Na2AgF3 (Immm)

This crystal was derived from Na2AgCl3 (Immm) by replacing Cl by F.

We optimised the atoms and lattice with plane-wave r2SCAN in our DFT code, keeping the symmetry. We then ran the hybrid HSE06 (our DFT code) and the hybrid HISS+SOC (our DFT code) on the result. For comparison we relaxed it with PBEsol (our DFT code).

Computing times, on virtual CPUs of a shared AMD EPYC server
Method | k-points | One run
r2SCAN (our DFT code) | 8×8×8 | 41 s on 1 CPU
PBEsol (our DFT code) | 8×8×8 | 27 s on 1 CPU
r2SCAN+D4 (VASP) | 8×8×8 | not given
rMGGAC (VASP) | 8×8×8 | not given
HSE06 (our DFT code) | 5×5×5 | 37 s on 1 CPU
HISS+SOC (our DFT code) | 5×5×5 | 78 s on 4 CPUs
RPA@r2SCAN (VASP) | n/a | not given
One run is the wall time to compute the 6-atom cell from scratch, at fixed geometry with those k-points, plus any analysis of its bands, orbitals and charges, which differs between methods. The RPA's time for a cell covers about twenty starts of its program, on the primitive cell and several k-meshes, which count as one run.

HISS is a doubly range-separated hybrid on PBE, with exact exchange only at middle range.

The crystal is orthorhombic (Immm). Its primitive cell in extended XYZ format, in Å:
6
Lattice="0 -3.2734 0 -4.7258 0 0 2.3629 1.6367 -5.1086" pbc="T T T"
Na -2.363 -1.637 -1.687
Na 0 0 -3.422
F -2.363 0 0
F -2.363 0 -3.24
F 0 -1.637 -1.868
Ag 0 0 0

Na has 6 F at 2.26 to 2.37 Å; Ag has 6 F at 2.36 to 2.48 Å.

At 0 K, r2SCAN finds no imaginary vibration at the zone centre. The RPA's numerical error is about 5 meV per atom in a crystal with a clear gap and 15 in one without, or at times three times that, so it doesn't resolve smaller differences. In RPA@r2SCAN (VASP), at the r2SCAN geometry, this crystal's formation energy from the elements is −2.291 eV/atom.

Property | Method and value
Band gap (eV) | r2SCAN gives 1.91, HSE06 gives 3.34, PBEsol gives 1.24, HISS+SOC gives 4.26
Formation energy (eV/atom) | r2SCAN gives −2.332, PBEsol gives −2.073
Volume per atom (Å³) | r2SCAN gives 13.17, PBEsol gives 13.26
Mean static permittivity | r2SCAN gives 6.8, PBEsol gives 7.7
Bulk modulus (GPa) | PBEsol gives 55
Harmonic-mean electron mass (m_e) | r2SCAN gives 0.558, PBEsol gives 0.532
Harmonic-mean hole mass (m_e) | r2SCAN gives 2.01, PBEsol gives 1.97
Long-wavelength refractive index | r2SCAN gives 1.55, PBEsol gives 1.62
Shear modulus (GPa) | PBEsol gives 20
Debye temperature from elasticity (K) | PBEsol gives 298
Highest TO phonon at Γ (cm⁻¹) | r2SCAN gives 304, PBEsol gives 285

In r2SCAN the gap is indirect; the valence edge is mainly Ag d and F p; the conduction edge is mainly Na s and Ag s. The cohesive energies that follow leave out zero-point motion and spin-orbit coupling. Auxiliary-field quantum Monte Carlo (AFQMC, in our DFT code with VASP) gives a cohesive energy of 3.60 ± 0.09 eV/atom at the r2SCAN geometry, while PBEsol gives 3.65, r2SCAN gives 3.57, Hartree-Fock gives 2.49 and the RPA on Hartree-Fock's orbitals gives 3.37.